Relaxed structures: Zr3CN2

A uniaxial stress strained Zr3CN2 along [001]. Positive strain is tensile. Indices refer to the conventional cell of the ordered crystal (Immm). On the cubic axes of the simpler crystal in which C and N aren't told apart, [001] is of the type <110>. The atoms and the rest of the lattice relaxed, so that the only stress is the imposed one.

Zr3CN2 (Immm), -2% uniaxial strain along [001], relaxed in PBEsol (GPAW):
{"group": "Immm", "cell": {"a": 3.267, "b": 4.591, "c": 9.541}, "sites": [["C", "2a", 0, 0, 0], ["N", "4i", 0, 0, 0.3347], ["Zr", "2d", 0, 0.5, 0], ["Zr", "4j", 0, 0.5, 0.3342]]}

Zr3CN2 (Immm), -1% uniaxial strain along [001], relaxed in PBEsol (GPAW):
{"group": "Immm", "cell": {"a": 3.255, "b": 4.586, "c": 9.638}, "sites": [["C", "2a", 0, 0, 0], ["N", "4i", 0, 0, 0.3346], ["Zr", "2d", 0, 0.5, 0], ["Zr", "4j", 0, 0.5, 0.3345]]}

Zr3CN2 (Immm), +1% uniaxial strain along [001], relaxed in PBEsol (GPAW):
{"group": "Immm", "cell": {"a": 3.234, "b": 4.575, "c": 9.833}, "sites": [["C", "2a", 0, 0, 0], ["N", "4i", 0, 0, 0.3345], ["Zr", "2d", 0, 0.5, 0], ["Zr", "4j", 0, 0.5, 0.335]]}

Zr3CN2 (Immm), +2% uniaxial strain along [001], relaxed in PBEsol (GPAW):
{"group": "Immm", "cell": {"a": 3.223, "b": 4.569, "c": 9.93}, "sites": [["C", "2a", 0, 0, 0], ["N", "4i", 0, 0, 0.3344], ["Zr", "2d", 0, 0.5, 0], ["Zr", "4j", 0, 0.5, 0.3354]]}

Zr3CN2 (Immm), +2% uniaxial strain along [001], other dimensions held, relaxed in PBEsol (GPAW):
{"group": "Immm", "cell": {"a": 3.244, "b": 4.581, "c": 9.93}, "sites": [["C", "2a", 0, 0, 0], ["N", "4i", 0, 0, 0.3345], ["Zr", "2d", 0, 0.5, 0], ["Zr", "4j", 0, 0.5, 0.3354]]}
